Relaxed structures: Sc2Si2O7

In Sc2Si2O7, every Sc atom was replaced by Y, In or Lu. Each began in the structure of Sc2Si2O7, and the atoms and the lattice relaxed within its symmetry.

Y2Si2O7 (C2/m), held on the lattice of Sc2Si2O7, relaxed in PBE (VASP):
{"group": "C2/m", "cell": {"a": 6.558, "b": 8.59, "c": 4.737, "beta": 102.88}, "sites": [["O", "2c", 0, 0, 0.5], ["O", "4i", 0.1111, 0.5, 0.2735], ["O", "8j", 0.2468, 0.1556, 0.2358], ["Si", "4i", 0.2273, 0, 0.4199], ["Y", "4g", 0, 0.3003, 0]]}
